Relaxed structures: Ti3Co4Ag

In Ti3Co4Ag, a fraction x of the Ti atoms was replaced by Nb. Every composition used one cell of 16 atoms with 6 of these sites, and the atoms and the lattice relaxed.

Ti3Co4Ag (C2/m), relaxed in PBEsol:
{"group": "C2/m", "cell": {"a": 7.174, "b": 4.149, "c": 7.184, "beta": 109.29}, "sites": [["Ag", "2d", 0, 0.5, 0.5], ["Co", "4i", 0.1145, 0, 0.3437], ["Co", "4i", 0.1308, 0.5, 0.8922], ["Ti", "2a", 0, 0, 0], ["Ti", "4i", 0.2445, 0, 0.7331]]}

Ti3Co4Ag (C2/m), relaxed in r2SCAN:
{"group": "C2/m", "cell": {"a": 7.206, "b": 4.167, "c": 7.24, "beta": 109.23}, "sites": [["Ag", "2d", 0, 0.5, 0.5], ["Co", "4i", 0.1146, 0, 0.3437], ["Co", "4i", 0.1309, 0.5, 0.8924], ["Ti", "2a", 0, 0, 0], ["Ti", "4i", 0.2445, 0, 0.7332]]}

Ti2NbCo4Ag (P2/m), spin-polarized, relaxed in r2SCAN (doubtful):
{"group": "P2/m", "cell": {"a": 7.337, "b": 4.245, "c": 7.366, "beta": 109.23}, "sites": [["Ag", "1f", 0, 0.5, 0.5], ["Ag", "1g", 0.5, 0, 0.5], ["Co", "2m", 0.1182, 0, 0.349], ["Co", "2m", 0.3687, 0, 0.1086], ["Co", "2n", 0.13, 0.5, 0.892], ["Co", "2n", 0.3853, 0.5, 0.6496], ["Nb", "2m", 0.245, 0, 0.7359], ["Ti", "1a", 0, 0, 0], ["Ti", "1e", 0.5, 0.5, 0], ["Ti", "2n", 0.2537, 0.5, 0.2624]]}

TiNb2Co4Ag (C2/m), spin-polarized, relaxed in PBEsol:
{"group": "C2/m", "cell": {"a": 7.329, "b": 4.23, "c": 7.302, "beta": 109.55}, "sites": [["Ag", "2d", 0, 0.5, 0.5], ["Co", "4i", 0.1143, 0, 0.3428], ["Co", "4i", 0.132, 0.5, 0.8962], ["Nb", "4i", 0.2446, 0, 0.7339], ["Ti", "2a", 0, 0, 0]]}

TiNb2Co4Ag (C2/m), spin-polarized, relaxed in r2SCAN (doubtful):
{"group": "C2/m", "cell": {"a": 7.4, "b": 4.273, "c": 7.409, "beta": 109.44}, "sites": [["Ag", "2d", 0, 0.5, 0.5], ["Co", "4i", 0.1161, 0, 0.348], ["Co", "4i", 0.1309, 0.5, 0.8928], ["Nb", "4i", 0.2449, 0, 0.735], ["Ti", "2a", 0, 0, 0]]}

TiNb5Co8Ag2 (P2/m), spin-polarized, relaxed in r2SCAN (doubtful):
{"group": "P2/m", "cell": {"a": 7.43, "b": 4.295, "c": 7.444, "beta": 109.54}, "sites": [["Ag", "1e", 0.5, 0.5, 0], ["Ag", "1g", 0.5, 0, 0.5], ["Co", "2m", 0.1072, 0, 0.3719], ["Co", "2m", 0.3509, 0, 0.1167], ["Co", "2n", 0.1069, 0.5, 0.8662], ["Co", "2n", 0.3479, 0.5, 0.6164], ["Nb", "1a", 0, 0, 0], ["Nb", "2m", 0.2672, 0, 0.7538], ["Nb", "2n", 0.2694, 0.5, 0.2584], ["Ti", "1f", 0, 0.5, 0.5]]}

Nb3Co4Ag (C2/m), spin-polarized, relaxed in PBEsol:
{"group": "C2/m", "cell": {"a": 7.398, "b": 4.271, "c": 7.367, "beta": 109.55}, "sites": [["Ag", "2d", 0, 0.5, 0.5], ["Co", "4i", 0.1143, 0, 0.3422], ["Co", "4i", 0.1333, 0.5, 0.8998], ["Nb", "2a", 0, 0, 0], ["Nb", "4i", 0.2421, 0, 0.7267]]}

Nb3Co4Ag (C2/m), spin-polarized, relaxed in r2SCAN (doubtful):
{"group": "C2/m", "cell": {"a": 7.474, "b": 4.315, "c": 7.459, "beta": 109.55}, "sites": [["Ag", "2d", 0, 0.5, 0.5], ["Co", "4i", 0.1173, 0, 0.3512], ["Co", "4i", 0.1307, 0.5, 0.8922], ["Nb", "2a", 0, 0, 0], ["Nb", "4i", 0.243, 0, 0.7295]]}
